Relaxed structures: GeSb2Se2Te2

The amount of As in GeSb2Se2Te2 was varied, by putting it in place of one Se atom (3-fold site) in cells of 63, 28 and 14 atoms. In each cell the atoms and the lattice relaxed.

As substituting for Se (3-fold site) in GeSb2Se2Te2 (R3m), 5.56% As, relaxed in r2SCAN+rVV10:
63
Lattice="6.1683 10.6603 0.0047 -12.3367 0 0 0 -2.363 13.5792" pbc="T T T"
Te -10.277 1.182 1.814
Te -6.172 1.182 1.814
Te -2.056 1.189 1.808
Te -8.224 4.728 1.778
Te -4.108 4.734 1.808
Te -0.004 4.734 1.808
Te -6.161 8.294 1.783
Te -2.056 8.293 1.815
Te 2.049 8.294 1.783
Sb -4.124 2.358 3.883
Sb 0.012 2.358 3.883
Sb -6.168 5.919 3.883
Sb -2.056 5.927 3.883
Sb 2.056 5.919 3.883
Sb 4.112 9.474 3.887
Sb -8.224 2.266 4.028
Sb -4.021 9.525 4.027
Sb -0.091 9.525 4.027
Se -4.107 -0.002 5.399
Se -0.006 -0.002 5.399
Se -2.056 3.545 5.365
Se -6.165 3.552 5.405
Se 2.052 3.552 5.405
Se -4.114 7.094 5.402
Se 0.002 7.094 5.402
Se 4.112 7.101 5.377
As -8.224 -0.002 5.565
Te -10.278 1.197 8.271
Te -6.171 1.197 8.271
Te -2.056 1.192 8.259
Te -8.224 4.754 8.292
Te -4.117 4.75 8.273
Te 0.004 4.75 8.273
Te -6.17 8.292 8.282
Te -2.056 8.3 8.267
Te 2.058 8.292 8.282
Ge -10.283 -1.178 9.71
Ge -6.166 -1.178 9.71
Ge -2.056 -1.173 9.734
Ge -8.224 2.378 9.735
Ge -4.102 2.377 9.716
Ge -0.011 2.377 9.716
Ge -6.164 5.928 9.746
Ge -2.056 5.922 9.702
Ge 2.051 5.928 9.746
Se -8.224 0.007 11.826
Se -4.101 0.015 11.797
Se -0.011 0.015 11.797
Se -6.144 3.546 11.839
Se -2.056 3.549 11.795
Se 2.032 3.546 11.839
Se -4.109 7.118 11.83
Se -0.003 7.118 11.83
Se 4.112 7.149 11.838
Sb -10.278 1.202 13.35
Sb -6.171 1.202 13.35
Sb -2.056 1.194 13.301
Sb -4.122 4.742 13.356
Sb 0.009 4.742 13.356
Sb -6.175 8.295 13.354
Sb -2.056 8.299 13.393
Sb 2.063 8.295 13.354
Sb -8.224 4.746 13.498

As substituting for Se (3-fold site) in GeSb2Se2Te2 (R3m), 5.56% As, relaxed in rVV10:
63
Lattice="6.3302 10.9262 -0.0002 -12.6603 0 0 0 -2.4282 13.5752" pbc="T T T"
Te -10.549 1.211 1.832
Te -6.331 1.211 1.832
Te -2.11 1.215 1.83
Te -8.44 4.853 1.792
Te -4.218 4.852 1.831
Te -0.002 4.852 1.831
Te -6.331 8.496 1.795
Te -2.11 8.496 1.83
Te 2.111 8.496 1.795
Sb -4.229 2.417 3.954
Sb 0.009 2.417 3.954
Sb -6.327 6.065 3.958
Sb -2.11 6.071 3.954
Sb 2.107 6.065 3.958
Sb 4.22 9.711 3.964
Sb -8.44 2.326 4.088
Sb -4.135 9.755 4.089
Sb -0.085 9.755 4.089
Se -4.218 -0.004 5.495
Se -0.002 -0.004 5.495
Se -6.327 3.638 5.491
Se -2.11 3.634 5.464
Se 2.107 3.638 5.491
Se -4.22 7.271 5.493
Se 0 7.271 5.493
Se 4.22 7.278 5.471
As -8.44 -0.006 5.65
Te -10.546 1.222 8.178
Te -6.335 1.222 8.178
Te -2.11 1.222 8.157
Te -8.44 4.867 8.183
Te -4.222 4.866 8.172
Te 0.002 4.866 8.172
Te -6.329 8.495 8.177
Te -2.11 8.506 8.175
Te 2.109 8.495 8.177
Ge -10.556 -1.21 9.649
Ge -6.324 -1.21 9.649
Ge -4.209 2.435 9.646
Ge -0.011 2.435 9.646
Ge -2.11 6.065 9.636
Ge -2.11 -1.208 9.651
Ge -8.44 2.442 9.668
Ge -6.33 6.072 9.665
Ge 2.11 6.072 9.665
Se -8.44 -0.001 11.8
Se -4.207 0.006 11.775
Se -0.013 0.006 11.775
Se -6.305 3.626 11.803
Se -2.11 3.631 11.771
Se 2.085 3.626 11.803
Se -4.218 7.288 11.798
Se -0.002 7.288 11.798
Se 4.22 7.322 11.797
Sb -10.546 1.227 13.344
Sb -6.334 1.227 13.344
Sb -2.11 1.216 13.3
Sb -4.232 4.856 13.344
Sb 0.012 4.856 13.344
Sb -6.339 8.494 13.34
Sb 2.119 8.494 13.34
Sb -2.11 8.499 13.381
Sb -8.44 4.858 13.484

As substituting for Se (3-fold site) in GeSb2Se2Te2 (R3m), 12.5% As, relaxed in r2SCAN+rVV10:
{"group": "R3m", "cell": {"a": 8.192, "c": 40.678}, "sites": [["As", "3a", 0, 0, 0.8634], ["Ge", "3a", 0, 0, 0.4299], ["Ge", "9b", 0.0016, 0.5008, 0.4279], ["Sb", "3a", 0, 0, 0.0115], ["Sb", "3a", 0, 0, 0.5761], ["Sb", "9b", 0.0052, 0.5026, 0.5665], ["Sb", "9b", 0.1672, 0.3345, 0.3369], ["Se", "3a", 0, 0, 0.71], ["Se", "9b", 0.0008, 0.5004, 0.7113], ["Se", "9b", 0.1677, 0.3355, 0.1998], ["Te", "3a", 0, 0, 0.1299], ["Te", "3a", 0, 0, 0.2909], ["Te", "9b", 0.1673, 0.3346, 0.4644], ["Te", "9b", 0.1689, 0.3378, 0.6227]]}

As substituting for Se (3-fold site) in GeSb2Se2Te2 (R3m), 12.5% As, relaxed in rVV10:
{"group": "R3m", "cell": {"a": 8.406, "c": 40.684}, "sites": [["As", "3a", 0, 0, 0.1386], ["Ge", "3a", 0, 0, 0.569], ["Ge", "9b", 0.1676, 0.3352, 0.904], ["Sb", "3a", 0, 0, 0.4263], ["Sb", "3a", 0, 0, 0.9889], ["Sb", "9b", 0.0008, 0.5004, 0.9963], ["Sb", "9b", 0.1694, 0.3388, 0.7682], ["Se", "3a", 0, 0, 0.2892], ["Se", "9b", 0.0019, 0.501, 0.1355], ["Se", "9b", 0.1669, 0.3338, 0.6216], ["Te", "3a", 0, 0, 0.7093], ["Te", "3a", 0, 0, 0.8679], ["Te", "9b", 0.0008, 0.5004, 0.8668], ["Te", "9b", 0.0036, 0.5018, 0.7112]]}

As substituting for Se (3-fold site) in GeSb2Se2Te2 (R3m), 25% As, relaxed in r2SCAN+rVV10:
14
Lattice="2.0411 3.5353 0 4.0823 0 0 0 -2.3569 -27.0142" pbc="T T T"
Te 2.041 -1.178 -25.204
Sb 4.082 0 -23.088
Se 2.041 1.178 -21.58
Te 2.041 -1.178 -18.757
Ge 4.082 0 -17.272
Se 2.041 1.178 -15.432
Sb 2.041 -1.178 -13.737
Te 4.082 0 -11.869
Sb 2.041 1.178 -9.389
As 4.082 2.357 -8.008
Te 4.082 0 -5.355
Ge 2.041 1.178 -3.895
Se 4.082 2.357 -1.78
Sb 4.082 0 -0.225

As substituting for Se (3-fold site) in GeSb2Se2Te2 (R3m), 25% As, relaxed in rVV10:
14
Lattice="2.0961 3.6305 0 4.1922 0 0 0 -2.4203 -27.1073" pbc="T T T"
Te 2.096 -1.21 -25.27
Sb 4.192 0 -23.097
Se 2.096 1.21 -21.572
Te 2.096 -1.21 -18.942
Ge 4.192 0 -17.424
Se 2.096 1.21 -15.499
Sb 2.096 -1.21 -13.791
Te 4.192 0 -11.894
Sb 2.096 1.21 -9.38
As 4.192 2.42 -7.985
Te 4.192 0 -5.419
Ge 2.096 1.21 -3.93
Se 4.192 2.42 -1.784
Sb 4.192 0 -0.212
